Relaxed structures: GeSiO4

The amount of Fe in GeSiO4 was varied, by putting it in place of one Ge atom (site 1 of 2) in cells of 36 and 24 atoms. In each cell the atoms and the lattice relaxed.

Fe substituting for Ge (site 1 of 2) in GeSiO4 (Pmmm), 16.7% Fe, spin-polarized, relaxed in PBEsol (VASP):
{"group": "Pmmm", "cell": {"a": 6.076, "b": 6.089, "c": 8.363}, "sites": [["Fe", "1a", 0, 0, 0], ["Ge", "1g", 0, 0.5, 0.5], ["Ge", "2q", 0, 0, 0.3324], ["Ge", "2r", 0, 0.5, 0.1655], ["O", "2i", 0.3135, 0, 0], ["O", "2k", 0.2048, 0.5, 0], ["O", "2n", 0, 0.196, 0.5], ["O", "2p", 0.5, 0.3075, 0.5], ["O", "4u", 0, 0.1945, 0.1652], ["O", "4v", 0.5, 0.3071, 0.1666], ["O", "4w", 0.3148, 0, 0.3334], ["O", "4x", 0.204, 0.5, 0.333], ["Si", "1d", 0.5, 0, 0.5], ["Si", "1f", 0.5, 0.5, 0], ["Si", "2s", 0.5, 0, 0.1677], ["Si", "2t", 0.5, 0.5, 0.3334]]}

Fe substituting for Ge (site 1 of 2) in GeSiO4 (Pmmm), 25% Fe, spin-polarized, relaxed in PBEsol (VASP):
{"group": "Cmmm", "cell": {"a": 5.579, "b": 12.156, "c": 6.065}, "sites": [["Fe", "2a", 0, 0, 0], ["Ge", "2b", 0, 0.5, 0], ["Ge", "4e", 0.25, 0.25, 0], ["O", "4k", 0, 0, 0.3133], ["O", "4l", 0, 0.5, 0.3149], ["O", "8n", 0, 0.2514, 0.2045], ["O", "8p", 0.2476, 0.0973, 0], ["O", "8q", 0.2491, 0.1535, 0.5], ["Si", "4h", 0.2488, 0.5, 0.5], ["Si", "4j", 0, 0.2501, 0.5]]}
